Relaxed structures: LiNiO2

Biaxial strain was applied to LiNiO2 in the (100) plane. Positive strain is tensile. Indices refer to the conventional cell of the ordered crystal (C2/m). On the cubic axes of the simpler crystal in which Li and Ni aren't told apart, (100) is of the type {111}. The atoms and the rest of the lattice relaxed, so that the only stress is the imposed one.

LiNiO2 (C2/m), +1.5% biaxial strain in the (100) plane, spin-polarized, relaxed in PBEsol (Quantum ESPRESSO) (doubtful):
{"group": "C2/m", "cell": {"a": 5.091, "b": 2.814, "c": 5.114, "beta": 112.8}, "sites": [["Li", "2d", 0, 0.5, 0.5], ["Ni", "2a", 0, 0, 0], ["O", "4i", 0.2298, 0.5, 0.2214]]}

LiNiO2 (C2/m), +3% biaxial strain in the (100) plane, spin-polarized, relaxed in PBEsol (Quantum ESPRESSO) (doubtful):
{"group": "C2/m", "cell": {"a": 4.994, "b": 2.855, "c": 5.189, "beta": 112.55}, "sites": [["Li", "2d", 0, 0.5, 0.5], ["Ni", "2a", 0, 0, 0], ["O", "4i", 0.2419, 0.5, 0.2171]]}

LiNiO2 (C2/m), +4.5% biaxial strain in the (100) plane, spin-polarized, relaxed in PBEsol (Quantum ESPRESSO) (doubtful):
{"group": "C2/m", "cell": {"a": 4.922, "b": 2.897, "c": 5.265, "beta": 112.64}, "sites": [["Li", "2d", 0, 0.5, 0.5], ["Ni", "2a", 0, 0, 0], ["O", "4i", 0.2481, 0, 0.7855]]}

LiNiO2 (C2/m), +4.5% biaxial strain in the (100) plane, other dimensions held, spin-polarized, relaxed in PBEsol (Quantum ESPRESSO) (doubtful):
{"group": "C2/m", "cell": {"a": 5.164, "b": 2.897, "c": 5.265, "beta": 113.18}, "sites": [["Li", "2d", 0, 0.5, 0.5], ["Ni", "2a", 0, 0, 0], ["O", "4i", 0.2336, 0.5, 0.2117]]}
